Relaxed structures: Pb2ZrTiO6

A uniaxial stress strained Pb2ZrTiO6 along [001]. Positive strain is tensile. The atoms and the rest of the lattice relaxed, so that the only stress is the imposed one.

Pb2ZrTiO6 (P4mm), -1% uniaxial strain along [001], relaxed in PBE (VASP):
{"group": "P4mm", "cell": {"a": 5.686, "c": 4.389}, "sites": [["O", "1a", 0, 0, 0.0779], ["O", "1b", 0.5, 0.5, 0.0361], ["O", "4d", 0.242, 0.242, 0.5717], ["Pb", "2c", 0, 0.5, 0.9246], ["Ti", "1a", 0, 0, 0.4771], ["Zr", "1b", 0.5, 0.5, 0.487]]}

Pb2ZrTiO6 (P4mm), -2% uniaxial strain along [001], relaxed in PBE (VASP):
{"group": "P4mm", "cell": {"a": 5.7, "c": 4.345}, "sites": [["O", "1a", 0, 0, 0.0747], ["O", "1b", 0.5, 0.5, 0.0339], ["O", "4d", 0.242, 0.242, 0.5705], ["Pb", "2c", 0, 0.5, 0.9272], ["Ti", "1a", 0, 0, 0.4786], ["Zr", "1b", 0.5, 0.5, 0.4905]]}

Pb2ZrTiO6 (P4mm), -3% uniaxial strain along [001], relaxed in PBE (VASP):
{"group": "P4mm", "cell": {"a": 5.714, "c": 4.3}, "sites": [["O", "1a", 0, 0, 0.0716], ["O", "1b", 0.5, 0.5, 0.0319], ["O", "4d", 0.2419, 0.2419, 0.5692], ["Pb", "2c", 0, 0.5, 0.9298], ["Ti", "1a", 0, 0, 0.4802], ["Zr", "1b", 0.5, 0.5, 0.4942]]}

Pb2ZrTiO6 (P4mm), -3% uniaxial strain along [001], other dimensions held, relaxed in PBE (VASP):
{"group": "P4mm", "cell": {"a": 5.672, "c": 4.3}, "sites": [["O", "1a", 0, 0, 0.0694], ["O", "1b", 0.5, 0.5, 0.0301], ["O", "4d", 0.2418, 0.2418, 0.5691], ["Pb", "2c", 0, 0.5, 0.9333], ["Ti", "1a", 0, 0, 0.4789], ["Zr", "1b", 0.5, 0.5, 0.4925]]}
